Relaxed structures: GeSSe

A uniaxial stress strained a sheet of GeSSe in its plane, at right angles to a shortest lattice vector. Positive strain is tensile. The atoms and the rest of the lattice relaxed, so that the only stress is the imposed one.

A sheet of GeSSe, -2.4% uniaxial strain in its plane, at right angles to a shortest lattice vector, relaxed in PBE (VASP):
3
Lattice="0 3.5725 0 -2.9923 -1.7862 0 0 0 15.9029" pbc="T T F"
S -0.003 0 6.491
Ge -1.986 0 7.874
Se -1.003 1.786 9.418

A sheet of GeSSe, -1.2% uniaxial strain in its plane, at right angles to a shortest lattice vector, relaxed in PBE (VASP):
3
Lattice="0 3.5587 0 -3.0291 -1.7793 0 0 0 15.9029" pbc="T T F"
S -0.001 0 6.495
Ge -2.013 0 7.875
Se -1.014 1.779 9.415

A sheet of GeSSe, +1.2% uniaxial strain in its plane, at right angles to a shortest lattice vector, relaxed in PBE (VASP):
3
Lattice="0 3.5278 0 -3.1027 -1.7639 0 0 0 15.9029" pbc="T T F"
S -3.096 1.764 6.502
Ge -2.072 0 7.878
Se -1.037 1.764 9.404

A sheet of GeSSe, +2.4% uniaxial strain in its plane, at right angles to a shortest lattice vector, relaxed in PBE (VASP):
3
Lattice="0 3.4932 0 -3.1394 -1.7466 0 0 0 15.9029" pbc="T T F"
S -3.126 1.747 6.5
Ge -2.113 0 7.873
Se -1.04 1.747 9.412

A sheet of GeSSe, +2.4% uniaxial strain in its plane, at right angles to a shortest lattice vector, other dimensions held, relaxed in PBE (VASP):
3
Lattice="0 3.5402 0 -3.1394 -1.7701 0 0 0 15.9029" pbc="T T F"
S -3.126 1.77 6.508
Ge -2.1 0 7.879
Se -1.053 1.77 9.397
